Relaxed structures: ThTlTe2Br

Films of ThTlTe2Br were cut with (001), (010), (100) or (110) faces. Each has the bulk's composition, and bare surfaces. Indices refer to the conventional cell of the ordered crystal (P21/m). The in-plane lattice was held at the bulk's, and all atoms relaxed.

ThTlTe2Br (P21/m), relaxed in r2SCAN+SOC:
{"group": "P2_1/m", "cell": {"a": 9.583, "b": 4.522, "c": 9.622, "beta": 105.28}, "sites": [["Br", "2e", 0.4756, 0.25, 0.7625], ["Te", "2e", 0.1393, 0.75, 0.8906], ["Te", "2e", 0.1705, 0.75, 0.4469], ["Th", "2e", 0.1747, 0.25, 0.6808], ["Tl", "2e", 0.2269, 0.25, 0.1815]]}

The (001) surface of ThTlTe2Br (P21/m), 9.1 Å film, relaxed in r2SCAN:
10
Lattice="4.5274 0 0 0 9.593 0 0 0 20.1653" pbc="T T F"
Te 1.132 1.115 6.431
Br 3.396 4.887 7.281
Tl 1.132 7.667 7.769
Th 3.396 2.226 8.177
Te 3.396 9.062 9.845
Te 1.132 3.085 10.32
Th 1.132 0.327 11.988
Tl 3.396 4.479 12.396
Br 1.132 7.259 12.884
Te 3.396 1.439 13.735

The (001) surface of ThTlTe2Br (P21/m), 9.1 Å film, relaxed in PBEsol:
10
Lattice="4.4407 0 0 0 9.4299 0 0 0 20.1653" pbc="T T F"
Te 1.11 1.061 6.468
Br 3.331 4.834 7.333
Tl 1.11 7.536 7.828
Th 3.331 2.192 8.206
Te 3.331 8.893 9.839
Te 1.11 3.047 10.326
Th 1.11 0.318 11.959
Tl 3.331 4.404 12.337
Br 1.11 7.106 12.832
Te 3.331 1.449 13.697

The (001) surface of ThTlTe2Br (P21/m), 9.1 Å film, relaxed in r2SCAN+SOC:
10
Lattice="4.5227 0 0 0 9.5844 0 0 0 20.1653" pbc="T T F"
Te 1.131 1.103 6.421
Br 3.392 4.866 7.27
Tl 1.131 7.7 7.776
Th 3.392 2.22 8.175
Te 3.392 9.049 9.848
Te 1.131 3.086 10.317
Th 1.131 0.331 11.99
Tl 3.392 4.435 12.39
Br 1.131 7.27 12.895
Te 3.392 1.448 13.745

The (001) surface of ThTlTe2Br (P21/m), 9.1 Å film, relaxed in HSE06:
10
Lattice="4.511 0 0 0 9.7069 0 0 0 20.1653" pbc="T T F"
Te 1.128 1.139 6.431
Br 3.383 4.892 7.307
Tl 1.128 7.83 7.763
Th 3.383 2.245 8.178
Te 3.383 9.21 9.837
Te 1.128 3.081 10.329
Th 1.128 0.339 11.987
Tl 3.383 4.46 12.402
Br 1.128 7.399 12.858
Te 3.383 1.445 13.735

The (010) surface of ThTlTe2Br (P21/m), 8.9 Å film, relaxed in r2SCAN+SOC:
20
Lattice="9.6206 0.0174 0 -2.5436 9.2407 0 0 0 19.661" pbc="T T F"
Br 0.197 6.51 4.481
Te 3.772 1.658 6.363
Te 8.325 1.418 6.49
Tl 5.876 7.564 6.561
Th 0.896 7.986 6.683
Th 6.115 1.683 8.472
Tl 1.148 2.066 8.479
Te 3.185 7.67 8.629
Br 5.994 4.441 8.695
Te -1.162 7.936 8.818
Te 8.239 1.322 10.843
Te 3.892 1.588 11.032
Br 1.083 4.817 10.966
Tl 5.929 7.192 11.182
Th 0.962 7.575 11.189
Th 6.181 1.272 12.978
Tl 1.201 1.694 13.1
Te -1.248 7.84 13.171
Te 3.305 7.6 13.298
Br 6.88 2.749 15.18

The (100) surface of ThTlTe2Br (P21/m), 9.1 Å film, relaxed in r2SCAN:
10
Lattice="9.6379 0 0 0 4.5274 0 0 0 21.7386" pbc="T T F"
Br 8.646 3.396 6.47
Tl 3.777 3.396 8.937
Th 8.655 3.396 9.187
Te 6.419 1.132 9.324
Te 1.155 1.132 9.533
Te 3.975 3.396 12.205
Te 8.349 3.396 12.414
Th 6.113 1.132 12.551
Tl 1.353 1.132 12.801
Br 6.121 1.132 15.269

The (100) surface of ThTlTe2Br (P21/m), 9.1 Å film, relaxed in PBEsol:
10
Lattice="9.4287 0 0 0 4.4407 0 0 0 21.7386" pbc="T T F"
Br 8.41 3.331 6.5
Tl 3.701 3.331 8.997
Th 8.457 3.331 9.195
Te 6.237 1.11 9.353
Te 1.162 1.11 9.531
Te 3.857 3.331 12.208
Te 8.211 3.331 12.385
Th 5.99 1.11 12.544
Tl 1.318 1.11 12.742
Br 6.038 1.11 15.238

The (100) surface of ThTlTe2Br (P21/m), 9.1 Å film, relaxed in r2SCAN+SOC:
10
Lattice="9.6206 0 0 0 4.5227 0 0 0 21.7386" pbc="T T F"
Br 8.65 3.392 6.478
Tl 3.775 3.392 8.955
Th 8.642 3.392 9.194
Te 6.404 1.131 9.319
Te 1.163 1.131 9.544
Te 3.958 3.392 12.195
Te 8.337 3.392 12.419
Th 6.1 1.131 12.545
Tl 1.346 1.131 12.784
Br 6.092 1.131 15.261

The (100) surface of ThTlTe2Br (P21/m), 9.1 Å film, relaxed in HSE06:
10
Lattice="9.6654 0 0 0 4.511 0 0 0 21.7386" pbc="T T F"
Br 8.621 3.383 6.478
Tl 3.795 3.383 8.944
Th 8.668 3.383 9.186
Te 6.436 1.128 9.337
Te 1.136 1.128 9.527
Te 4.009 3.383 12.212
Te 8.374 3.383 12.401
Th 6.141 1.128 12.553
Tl 1.349 1.128 12.794
Br 6.189 1.128 15.26

The (110) surface of ThTlTe2Br (P21/m), 8.0 Å film, relaxed in r2SCAN:
20
Lattice="9.6379 0.0222 0 -2.5411 10.2988 0 0 0 20.3416" pbc="T T F"
Te 3.81 1.176 6.431
Te 8.35 1.047 6.685
Br 6.054 4.914 6.69
Tl 1.158 2.826 7.806
Br 0.476 6.727 7.814
Th 6.15 2.525 8.05
Th 0.952 9.368 8.47
Tl 5.894 8.929 8.603
Te 1.395 0.337 10.138
Te 5.764 0.033 10.19
Te 8.252 3.656 10.204
Te 3.883 3.961 10.152
Tl 1.212 5.363 11.738
Th 6.154 4.924 11.872
Th 3.498 1.469 12.291
Tl 8.489 1.168 12.535
Br 6.63 7.565 12.528
Te 1.297 2.946 13.657
Br 1.052 9.379 13.652
Te 5.837 2.818 13.91

The (110) surface of ThTlTe2Br (P21/m), 8.0 Å film, relaxed in PBEsol:
20
Lattice="9.4287 -0.0006 0 -2.5099 10.1165 0 0 0 20.3416" pbc="T T F"
Te 3.671 1.038 6.511
Te 8.186 0.969 6.749
Br 5.846 4.8 6.728
Tl 1.17 2.734 7.857
Br 0.203 6.544 7.916
Th 5.974 2.43 8.073
Th 0.876 9.113 8.589
Tl 5.759 8.76 8.718
Te 3.762 3.878 10.108
Te 5.666 0.021 10.233
Te 1.334 0.398 10.167
Te 8.094 3.5 10.174
Tl 1.16 5.255 11.623
Th 6.042 4.902 11.753
Th 3.455 1.468 12.268
Br 6.716 7.471 12.426
Tl 8.258 1.165 12.485
Te 1.242 2.929 13.592
Br 1.072 9.215 13.613
Te 5.757 2.86 13.83

The (110) surface of ThTlTe2Br (P21/m), 8.0 Å film, relaxed in r2SCAN+SOC:
20
Lattice="9.6206 0.0156 0 -2.5436 10.2881 0 0 0 20.3416" pbc="T T F"
Te 3.795 1.129 6.44
Te 8.336 1.025 6.673
Br 6.009 4.862 6.659
Tl 1.159 2.761 7.811
Br 0.487 6.706 7.795
Th 6.124 2.5 8.056
Th 0.946 9.33 8.503
Tl 5.867 8.938 8.587
Te 3.862 3.955 10.133
Te 5.765 0.027 10.209
Te 1.39 0.326 10.161
Te 8.237 3.656 10.18
Th 6.138 4.941 11.839
Tl 1.217 5.332 11.755
Th 3.503 1.482 12.286
Tl 8.468 1.221 12.531
Br 6.597 7.565 12.547
Te 1.291 2.958 13.669
Br 1.074 9.409 13.682
Te 5.832 2.853 13.901
